LaCu3O4 (Pm-3n)

The starting structure is a calculated one from the Alexandria database (agm006096935).

Our DFT code relaxed the cell in r2SCAN, with our DFT code's soft PAW datasets, plane waves to 500 eV, Gaussian smearing of 0.1 eV. That geometry also served for the hybrid HSE06 (our DFT code) and the hybrid HSEsol+SOC (our DFT code). A copy was also relaxed with PBEsol (our DFT code).

Computing times, on virtual CPUs of a shared Intel Xeon server
Method | k-points | One run
r2SCAN (our DFT code) | 5×5×5 | 45 s on 1 CPU
r2SCAN (VASP) | 5×5×5 | not given
PBEsol (our DFT code) | 5×5×5 | 34 s on 1 CPU
mBEEF (VASP) | 5×5×5 | not given
r2SCAN+D3(BJ)-ATM (our DFT code) | 5×5×5 | 25 s on 1 CPU
HSE06 (our DFT code) | 5×5×5 | 49 s on 6 CPUs
HSEsol+SOC (our DFT code) | 5×5×5 | 3.3 min on 16 CPUs
PBEsol+DMFT (w2dynamics) | 8×8×8 | not given
One run is the wall time to compute the 16-atom cell from scratch, at fixed geometry with those k-points, plus any analysis of its bands, orbitals and charges, which differs between methods. DMFT's k-points and times are for primitive cells, which can have fewer atoms, and one run covers its bands and all the iterations of its loop.

HSE06 tends to make a metal's bands too wide and its moments too large, so a GGA is often nearer to measurement. HSEsol+SOC tends to make a metal's bands too wide and its moments too large, so a GGA is often nearer to measurement. HSEsol is HSE06's screened hybrid on PBEsol in place of PBE. The density of states is a broadened average over interpolated bands, and can be 20% or more from the value at the Fermi level itself. The k-mesh alone can make changes of about 3% in the density of states, so its trend here is hardly resolved.

The crystal is cubic (Pm-3n). Its primitive cell in POSCAR format:
LaCu3O4
1.0
5.7417 0 0
0 5.7417 0
0 0 5.7417
O Cu La
8 6 2
Direct
0.25 0.25 0.25
0.75 0.75 0.75
0.25 0.75 0.75
0.75 0.25 0.25
0.75 0.75 0.25
0.25 0.25 0.75
0.75 0.25 0.75
0.25 0.75 0.25
0.25 0 0.5
0.75 0 0.5
0.5 0.75 0
0.5 0.25 0
0 0.5 0.75
0 0.5 0.25
0 0 0
0.5 0.5 0.5

Property | Method and value
Formation energy (eV/atom) | r2SCAN gives −1.571, PBEsol gives −1.449
Volume per atom (Å³) | r2SCAN gives 11.83, PBEsol gives 11.60
Bulk modulus (GPa) | PBEsol gives 168
Density of states within 0.4 eV of E_F (states/eV per atom) | r2SCAN gives 0.41, HSE06 gives 0.31, PBEsol gives 0.40, HSEsol+SOC gives 0.30
Shear modulus (GPa) | PBEsol gives 54
Debye temperature from elasticity (K) | PBEsol gives 411
Highest phonon at Γ (cm⁻¹) | PBEsol gives 553

It has no band gap in r2SCAN, and the states at the Fermi level are mainly Cu d and O p. It has none in HSE06 or HSEsol+SOC either. Dynamical mean-field theory (PBEsol+DMFT in w2dynamics; U = 9.4 eV and J = 0.98 eV on Cu d; a static U of 8 eV on O p; no 4f states) describes the paramagnet at 600 K. Such results depend on U and J, and some true Mott insulators stay metals. The paramagnet is a Fermi liquid. It has a mass enhancement of 1.3 and no large unscreened d moment.

At 0 K, PBEsol finds no imaginary vibration at the zone centre.